Relaxed structures: CrCl3

Biaxial strain was applied to a sheet of CrCl3 in its plane. Positive strain is tensile. Only the atoms relaxed in the strained cells.

A sheet of CrCl3, +1% biaxial strain in its plane, spin-polarized, relaxed in PBEsol (Quantum ESPRESSO):
8
Lattice="5.9919 0 0 -2.996 5.1892 0 0 0 15.659" pbc="T T F"
Cl 3.841 0 6.517
Cl 1.075 1.863 6.517
Cl -1.921 3.326 6.517
Cr 2.996 1.73 7.829
Cr 0 3.459 7.829
Cl 2.151 0 9.142
Cl -1.075 1.863 9.142
Cl 1.921 3.326 9.142

A sheet of CrCl3, +2% biaxial strain in its plane, spin-polarized, relaxed in PBEsol (Quantum ESPRESSO):
8
Lattice="6.0513 0 0 -3.0256 5.2406 0 0 0 15.659" pbc="T T F"
Cl 3.865 0 6.525
Cl 1.093 1.894 6.525
Cl -1.932 3.347 6.525
Cr 3.026 1.747 7.829
Cr 0 3.494 7.829
Cl 2.187 0 9.134
Cl -1.093 1.894 9.134
Cl 1.932 3.347 9.134

A sheet of CrCl3, +3% biaxial strain in its plane, spin-polarized, relaxed in PBEsol (Quantum ESPRESSO):
8
Lattice="6.1106 0 0 -3.0553 5.2919 0 0 0 15.659" pbc="T T F"
Cl 3.888 0 6.532
Cl 1.111 1.925 6.532
Cl -1.944 3.367 6.532
Cr 3.055 1.764 7.829
Cr 0 3.528 7.829
Cl 2.223 0 9.127
Cl -1.111 1.925 9.127
Cl 1.944 3.367 9.127
